Relaxed structures: In2GaAl2N5

One point defect at a time was put into In2GaAl2N5: N vacancy (next to 2 Al and 2 Ga); Al vacancy; Ga-on-Al antisite. The perfect cell has 50 atoms. Its lattice was held, and the atoms relaxed.

In2GaAl2N5 (I-4m2), relaxed in r2SCAN+D4:
{"group": "I-4m2", "cell": {"a": 3.265, "c": 23.267}, "sites": [["Al", "4e", 0, 0, 0.4099], ["Ga", "2a", 0, 0, 0], ["In", "4e", 0, 0, 0.1917], ["N", "2c", 0, 0.5, 0.25], ["N", "4f", 0, 0.5, 0.0472], ["N", "4f", 0, 0.5, 0.6326]]}

A neutral N vacancy (next to 2 Al and 2 Ga) in In2GaAl2N5 (I-4m2), 50-atom cell, relaxed in r2SCAN:
49
Lattice="6.546 -3.273 0 3.273 6.546 0 -1.6365 4.9095 11.6726" pbc="T T T"
Ga 3.311 3.274 0.012
Ga 6.508 3.272 0.012
N 1.634 0.039 1.079
N 4.912 -0.039 1.079
N 1.653 3.279 1.092
N 8.166 3.267 1.092
Al 4.909 -1.662 2.098
Al 8.183 1.637 2.085
Al 1.637 1.662 2.098
Al 4.913 1.489 2.152
Al 4.906 5.057 2.152
N 0 1.637 3.078
N 3.287 1.641 3.067
N 6.538 1.641 3.063
N 3.281 4.906 3.063
N 6.532 4.905 3.067
In 3.273 0 4.504
In 6.554 -0.008 4.49
In 3.286 3.277 4.482
In 6.533 3.269 4.482
In 3.265 6.554 4.49
N 4.916 0.001 5.837
N 1.648 3.273 5.829
N 4.91 3.273 5.842
N 1.625 6.546 5.829
N 4.903 6.545 5.837
In 4.913 1.637 7.2
In 1.637 4.91 7.19
In 4.906 4.909 7.2
In 1.633 8.181 7.194
In 4.913 8.184 7.194
N 3.275 1.632 8.595
N 0.007 4.913 8.593
N 3.266 4.906 8.593
N 6.544 4.914 8.595
N 3.273 8.183 8.582
Al 3.272 3.268 9.567
Al 3.274 6.548 9.56
Al 6.546 6.546 9.574
Al 0.001 6.551 9.567
Al 3.272 9.817 9.56
N 1.625 3.266 10.583
N 4.91 3.273 10.569
N 4.899 6.548 10.586
N 1.648 6.553 10.583
N 1.647 9.817 10.586
Ga 4.898 1.645 11.657
Ga 1.637 4.91 11.654
Ga 4.921 4.901 11.657

A neutral N vacancy (next to 2 Al and 2 Ga) in In2GaAl2N5 (I-4m2), 50-atom cell, relaxed in PBEsol:
49
Lattice="6.5519 -3.2759 0 3.2759 6.5519 0 -1.638 4.9139 11.6368" pbc="T T T"
Ga 3.313 3.277 0.015
Ga 6.515 3.275 0.015
N 1.635 0.035 1.075
N 4.916 -0.035 1.075
N 1.653 3.281 1.091
N 8.175 3.27 1.091
Al 4.914 -1.66 2.097
Al 4.917 1.507 2.14
Al 8.19 1.638 2.084
Al 1.638 1.66 2.097
Al 4.911 5.044 2.14
N 0 1.638 3.077
N 3.289 1.645 3.065
N 6.545 1.645 3.061
N 3.283 4.907 3.061
N 6.538 4.907 3.065
In 3.276 0 4.487
In 6.558 -0.006 4.477
In 3.288 3.279 4.473
In 6.54 3.273 4.473
In 3.27 6.558 4.477
N 4.919 0.001 5.817
N 1.647 3.276 5.81
N 4.914 3.276 5.825
N 1.629 6.552 5.81
N 4.909 6.551 5.817
In 4.917 1.637 7.175
In 1.638 4.914 7.165
In 4.911 4.914 7.175
In 1.634 8.188 7.168
In 4.918 8.191 7.168
N 3.276 8.19 8.547
N 3.278 1.633 8.561
N 0.007 4.917 8.56
N 3.269 4.911 8.56
N 6.55 4.919 8.561
Al 3.274 3.27 9.534
Al 0.002 6.558 9.534
Al 3.277 6.555 9.527
Al 6.552 6.552 9.542
Al 3.275 9.825 9.527
N 4.914 3.276 10.536
N 1.625 3.268 10.552
N 1.651 6.56 10.552
N 4.903 6.555 10.556
N 1.649 9.825 10.556
Ga 4.903 1.646 11.622
Ga 1.638 4.914 11.619
Ga 4.925 4.906 11.622

A neutral N vacancy (next to 2 Al and 2 Ga) in In2GaAl2N5 (I-4m2), 50-atom cell, relaxed in r2SCAN+D4:
49
Lattice="6.5301 -3.265 0 3.265 6.5301 0 -1.6325 4.8976 11.6334" pbc="T T T"
Ga 3.307 3.266 0.016
Ga 6.488 3.264 0.016
N 1.63 0.037 1.074
N 4.9 -0.037 1.074
N 1.65 3.271 1.088
N 8.146 3.259 1.088
Al 4.897 -1.657 2.089
Al 4.901 1.492 2.139
Al 8.163 1.633 2.076
Al 1.633 1.657 2.089
Al 4.894 5.038 2.139
N 6.522 1.638 3.05
N 3.273 4.892 3.05
N 0 1.633 3.066
N 3.28 1.639 3.054
N 6.515 4.891 3.054
In 3.265 0 4.484
In 6.538 -0.007 4.473
In 3.278 3.269 4.466
In 6.517 3.261 4.466
In 3.257 6.537 4.473
N 4.903 0.001 5.816
N 1.643 3.265 5.809
N 4.898 3.265 5.823
N 1.622 6.53 5.809
N 4.892 6.529 5.816
In 4.901 1.632 7.177
In 1.633 4.898 7.167
In 4.894 4.898 7.177
In 1.628 8.161 7.17
In 4.902 8.164 7.17
N 3.267 1.627 8.568
N 0.007 4.901 8.566
N 3.258 4.894 8.566
N 6.528 4.903 8.568
N 3.265 8.163 8.554
Al 3.263 3.259 9.537
Al 0.002 6.536 9.537
Al 3.266 6.532 9.53
Al 6.53 6.53 9.545
Al 3.264 9.793 9.53
N 4.898 3.265 10.535
N 1.62 3.257 10.55
N 1.645 6.538 10.55
N 4.887 6.533 10.553
N 1.643 9.792 10.553
Ga 4.885 1.641 11.618
Ga 1.633 4.898 11.615
Ga 4.91 4.889 11.618

A neutral Al vacancy in In2GaAl2N5 (I-4m2), 50-atom cell, spin-polarized, relaxed in r2SCAN:
49
Lattice="6.546 -3.273 0 3.273 6.546 0 -1.6365 4.9095 11.6726" pbc="T T T"
N 4.9 -0.277 0.914
N 4.919 3.55 0.914
N 1.624 0.047 1.078
N 8.195 3.226 1.078
N 1.637 3.273 1.081
Al 1.548 1.656 2.093
Al 8.153 4.819 2.123
Al 1.725 4.89 2.093
Al 4.939 5 2.123
N -0.069 1.622 3.104
N 3.342 4.924 3.104
N 6.546 4.91 3.109
N 2.953 1.645 3.286
N 6.866 1.628 3.286
In 3.288 -0.009 4.498
In 6.545 -0.034 4.495
In 3.274 3.307 4.495
In 6.531 3.282 4.498
In 3.273 6.546 4.498
N 4.914 0 5.852
N 1.637 3.273 5.872
N 4.905 3.273 5.852
N 4.907 6.531 5.858
N 1.639 6.561 5.858
In 4.91 1.637 7.201
In 1.634 4.916 7.201
In 4.905 4.905 7.209
In 1.641 8.187 7.209
In 4.912 8.176 7.201
N 3.274 1.636 8.579
N -0.001 4.91 8.579
N 3.269 4.912 8.582
N 6.546 4.91 8.577
N 3.277 8.18 8.582
Al 3.275 3.278 9.561
Al 0.003 6.546 9.554
Al 3.273 6.546 9.565
Al 6.543 6.546 9.554
Al 3.271 9.815 9.561
N 1.637 3.273 10.55
N 4.917 3.271 10.548
N 1.629 9.821 10.548
N 1.637 6.55 10.56
N 4.909 6.543 10.56
Ga 4.91 1.636 11.641
Ga 1.602 4.93 11.652
Ga 4.93 4.923 11.651
Ga 1.616 8.169 11.651
Ga 4.944 8.162 11.652

A neutral Al vacancy in In2GaAl2N5 (I-4m2), 50-atom cell, spin-polarized, relaxed in PBEsol:
49
Lattice="6.5519 -3.2759 0 3.2759 6.5519 0 -1.638 4.9139 11.6368" pbc="T T T"
N 4.905 -0.265 0.918
N 4.923 3.541 0.918
N 1.626 0.048 1.072
N 8.202 3.228 1.072
N 1.638 3.276 1.075
Al 1.55 1.658 2.088
Al 8.16 4.833 2.11
Al 1.726 4.893 2.088
Al 4.944 4.995 2.11
N -0.069 1.624 3.103
N 3.345 4.928 3.103
N 6.552 4.914 3.107
N 2.957 1.647 3.282
N 6.871 1.629 3.282
In 3.287 -0.008 4.482
In 6.551 -0.03 4.479
In 3.277 3.306 4.479
In 6.54 3.284 4.482
In 3.276 6.552 4.484
N 4.917 -0.001 5.831
N 4.911 3.277 5.831
N 4.909 6.537 5.841
N 1.643 6.567 5.841
N 1.638 3.276 5.855
In 4.914 1.638 7.175
In 1.637 4.921 7.179
In 4.911 4.907 7.184
In 1.641 8.197 7.184
In 4.915 8.182 7.179
N 3.278 1.637 8.545
N -0.002 4.914 8.545
N 3.273 4.916 8.549
N 6.552 4.914 8.543
N 3.279 8.188 8.549
Al 3.281 3.279 9.532
Al 0.006 6.553 9.524
Al 3.276 6.552 9.535
Al 6.545 6.551 9.524
Al 3.271 9.825 9.532
N 1.638 3.276 10.514
N 4.923 3.272 10.513
N 4.912 6.548 10.526
N 1.64 6.556 10.526
N 1.629 9.832 10.513
Ga 4.914 1.638 11.606
Ga 1.616 4.937 11.624
Ga 4.924 4.929 11.623
Ga 1.628 8.175 11.623
Ga 4.936 8.167 11.624

A neutral Al vacancy in In2GaAl2N5 (I-4m2), 50-atom cell, spin-polarized, relaxed in r2SCAN+D4:
49
Lattice="6.5301 -3.265 0 3.265 6.5301 0 -1.6325 4.8976 11.6334" pbc="T T T"
N 4.889 -0.268 0.917
N 4.906 3.533 0.917
N 1.619 0.045 1.073
N 8.176 3.22 1.073
N 1.633 3.265 1.077
Al 1.547 1.652 2.083
Al 8.135 4.809 2.115
Al 1.718 4.878 2.083
Al 4.925 4.986 2.115
N -0.066 1.618 3.093
N 3.331 4.912 3.093
N 6.53 4.898 3.097
N 2.959 1.641 3.264
N 6.836 1.624 3.264
In 3.282 -0.008 4.481
In 6.527 -0.032 4.476
In 3.268 3.297 4.476
In 6.513 3.273 4.481
In 3.265 6.53 4.483
N 4.903 0 5.833
N 1.633 3.265 5.849
N 4.893 3.265 5.833
N 1.633 6.545 5.837
N 4.897 6.516 5.837
In 4.898 1.633 7.178
In 1.63 4.904 7.177
In 4.894 4.894 7.186
In 1.637 8.167 7.186
In 4.9 8.157 7.177
N 6.53 4.898 8.55
N 3.266 1.633 8.552
N -0.001 4.897 8.552
N 3.261 4.9 8.554
N 3.269 8.16 8.554
Al 3.267 3.27 9.531
Al 0.003 6.53 9.524
Al 3.265 6.53 9.534
Al 6.527 6.53 9.524
Al 3.263 9.79 9.531
N 1.633 3.265 10.517
N 4.904 3.264 10.514
N 1.633 6.533 10.525
N 4.897 6.527 10.525
N 1.626 9.796 10.514
Ga 4.898 1.633 11.602
Ga 1.6 4.919 11.615
Ga 4.917 4.913 11.614
Ga 1.613 8.148 11.614
Ga 4.93 8.141 11.615

A neutral Ga-on-Al antisite in In2GaAl2N5 (I-4m2), 50-atom cell, relaxed in r2SCAN:
50
Lattice="6.546 -3.273 0 3.273 6.546 0 -1.6365 4.9095 11.6726" pbc="T T T"
N 1.636 0.007 1.098
N 4.908 -0.04 1.072
N 1.637 3.273 1.098
N 4.911 3.313 1.072
N 8.183 3.266 1.098
Al 4.905 -1.65 2.107
Al 1.622 1.64 2.104
Ga 4.91 1.637 2.105
Al 8.197 1.633 2.104
Al 4.914 4.923 2.107
N -0.01 1.636 3.099
N 3.226 1.638 3.131
N 6.593 1.635 3.131
N 3.283 4.91 3.099
N 6.546 4.91 3.1
In 3.269 -0.006 4.488
In 6.549 -0.009 4.488
In 3.27 3.282 4.488
In 6.55 3.279 4.488
In 3.273 6.546 4.48
N 4.908 -0.001 5.84
N 1.637 3.273 5.849
N 4.911 3.274 5.84
N 1.641 6.549 5.843
N 4.905 6.543 5.843
In 4.91 1.636 7.196
In 1.637 4.912 7.2
In 4.909 4.908 7.2
In 1.637 8.184 7.2
In 4.909 8.18 7.2
N 3.273 1.636 8.574
N 0 4.91 8.574
N 3.274 4.911 8.577
N 6.546 4.91 8.576
N 3.272 8.181 8.577
Al 3.274 3.273 9.563
Al 0.001 6.545 9.564
Al 3.273 6.546 9.568
Al 6.545 6.547 9.564
Al 3.272 9.819 9.563
N 1.637 3.273 10.559
N 4.912 3.27 10.563
N 1.636 6.547 10.568
N 4.91 6.545 10.568
N 1.634 9.822 10.563
Ga 4.91 1.636 11.666
Ga 1.631 4.907 11.661
Ga 4.914 4.905 11.662
Ga 1.632 8.187 11.662
Ga 4.915 8.185 11.661

A neutral Ga-on-Al antisite in In2GaAl2N5 (I-4m2), 50-atom cell, relaxed in PBEsol:
50
Lattice="6.5519 -3.2759 0 3.2759 6.5519 0 -1.638 4.9139 11.6368" pbc="T T T"
N 1.638 0.006 1.095
N 4.913 -0.037 1.069
N 1.638 3.276 1.095
N 4.915 3.313 1.069
N 8.19 3.27 1.095
Al 4.91 -1.65 2.104
Al 1.625 1.641 2.101
Ga 4.914 1.638 2.102
Al 8.203 1.635 2.101
Al 4.918 4.926 2.104
N -0.009 1.638 3.097
N 3.233 1.639 3.127
N 6.595 1.636 3.127
N 3.285 4.914 3.097
N 6.552 4.914 3.098
In 3.272 -0.005 4.477
In 6.555 -0.008 4.478
In 3.273 3.284 4.478
In 6.556 3.281 4.477
In 3.276 6.552 4.469
N 4.913 -0.001 5.822
N 1.638 3.276 5.831
N 4.915 3.277 5.822
N 4.909 6.549 5.825
N 1.643 6.555 5.825
In 4.914 1.638 7.171
In 1.639 4.916 7.175
In 4.913 4.913 7.175
In 1.639 8.191 7.175
In 4.913 8.188 7.175
N 3.276 1.638 8.54
N 0 4.914 8.54
N 3.277 4.915 8.544
N 6.552 4.914 8.543
N 3.275 8.189 8.544
Al 3.277 3.276 9.53
Al 0.001 6.551 9.53
Al 3.276 6.552 9.534
Al 6.551 6.553 9.53
Al 3.275 9.828 9.53
N 1.638 3.276 10.527
N 4.916 3.273 10.53
N 1.638 6.552 10.535
N 4.914 6.551 10.535
N 1.636 9.831 10.53
Ga 4.914 1.638 11.631
Ga 1.633 4.911 11.625
Ga 4.918 4.91 11.626
Ga 1.634 8.194 11.626
Ga 4.919 8.193 11.625

A neutral Ga-on-Al antisite in In2GaAl2N5 (I-4m2), 50-atom cell, relaxed in r2SCAN+D4:
50
Lattice="6.5301 -3.265 0 3.265 6.5301 0 -1.6325 4.8976 11.6334" pbc="T T T"
N 1.632 0.007 1.093
N 4.896 -0.04 1.067
N 1.633 3.265 1.093
N 4.899 3.305 1.067
N 8.163 3.258 1.093
Al 4.893 -1.646 2.098
Al 1.618 1.636 2.095
Ga 4.898 1.633 2.096
Al 8.177 1.629 2.095
Al 4.902 4.911 2.098
N -0.01 1.632 3.087
N 3.219 1.634 3.119
N 6.577 1.631 3.119
N 3.275 4.898 3.087
N 6.53 4.898 3.088
In 3.261 -0.006 4.472
In 6.533 -0.009 4.472
In 3.262 3.274 4.472
In 6.534 3.271 4.472
In 3.265 6.53 4.464
N 4.896 -0.001 5.82
N 1.633 3.265 5.829
N 4.899 3.266 5.82
N 1.637 6.533 5.824
N 4.893 6.527 5.824
In 4.898 1.633 7.173
In 1.633 4.9 7.177
In 4.897 4.896 7.177
In 1.633 8.164 7.177
In 4.897 8.16 7.177
N 3.265 1.632 8.546
N 0 4.898 8.546
N 3.266 4.899 8.55
N 6.53 4.898 8.549
N 3.264 8.162 8.55
Al 3.266 3.265 9.533
Al 0.001 6.529 9.533
Al 3.265 6.53 9.537
Al 6.529 6.531 9.533
Al 3.264 9.795 9.533
N 1.633 3.265 10.525
N 4.9 3.262 10.528
N 1.632 6.531 10.534
N 4.898 6.53 10.534
N 1.63 9.798 10.528
Ga 4.898 1.633 11.627
Ga 1.627 4.895 11.622
Ga 4.902 4.893 11.623
Ga 1.628 8.167 11.623
Ga 4.903 8.166 11.622
